Relaxed structures: MoGeSi

A uniaxial stress strained MoGeSi along [100]. Positive strain is tensile. Indices refer to the conventional cell of the ordered crystal (P21/m). The atoms and the rest of the lattice relaxed, so that the only stress is the imposed one.

MoGeSi (P21/m), +1% uniaxial strain along [100], relaxed in PBE (GPAW):
{"group": "P2_1/m", "cell": {"a": 6.302, "b": 3.4, "c": 8.531, "beta": 90.21}, "sites": [["Ge", "2e", 0.1372, 0.75, 0.0415], ["Ge", "2e", 0.4411, 0.25, 0.1365], ["Mo", "2e", 0.2454, 0.25, 0.8209], ["Mo", "2e", 0.2485, 0.75, 0.3344], ["Si", "2e", 0.0679, 0.75, 0.6201], ["Si", "2e", 0.3666, 0.25, 0.5388]]}

MoGeSi (P21/m), +2% uniaxial strain along [100], relaxed in PBE (GPAW):
{"group": "P2_1/m", "cell": {"a": 6.364, "b": 3.39, "c": 8.519, "beta": 90.21}, "sites": [["Ge", "2e", 0.1366, 0.75, 0.0421], ["Ge", "2e", 0.4417, 0.25, 0.1363], ["Mo", "2e", 0.2454, 0.25, 0.8214], ["Mo", "2e", 0.2484, 0.75, 0.3348], ["Si", "2e", 0.0675, 0.75, 0.6201], ["Si", "2e", 0.3671, 0.25, 0.5393]]}

MoGeSi (P21/m), +3% uniaxial strain along [100], relaxed in PBE (GPAW):
{"group": "P2_1/m", "cell": {"a": 6.427, "b": 3.381, "c": 8.506, "beta": 90.22}, "sites": [["Ge", "2e", 0.1361, 0.75, 0.0426], ["Ge", "2e", 0.4422, 0.25, 0.1362], ["Mo", "2e", 0.2454, 0.25, 0.822], ["Mo", "2e", 0.2483, 0.75, 0.3353], ["Si", "2e", 0.0671, 0.75, 0.6201], ["Si", "2e", 0.3676, 0.25, 0.5397]]}

MoGeSi (P21/m), +3% uniaxial strain along [100], other dimensions held, relaxed in PBE (GPAW):
{"group": "P2_1/m", "cell": {"a": 6.427, "b": 3.41, "c": 8.545, "beta": 90.21}, "sites": [["Ge", "2e", 0.1364, 0.75, 0.0421], ["Ge", "2e", 0.442, 0.25, 0.1367], ["Mo", "2e", 0.2455, 0.25, 0.8217], ["Mo", "2e", 0.2483, 0.75, 0.3353], ["Si", "2e", 0.0675, 0.75, 0.6203], ["Si", "2e", 0.3674, 0.25, 0.5393]]}
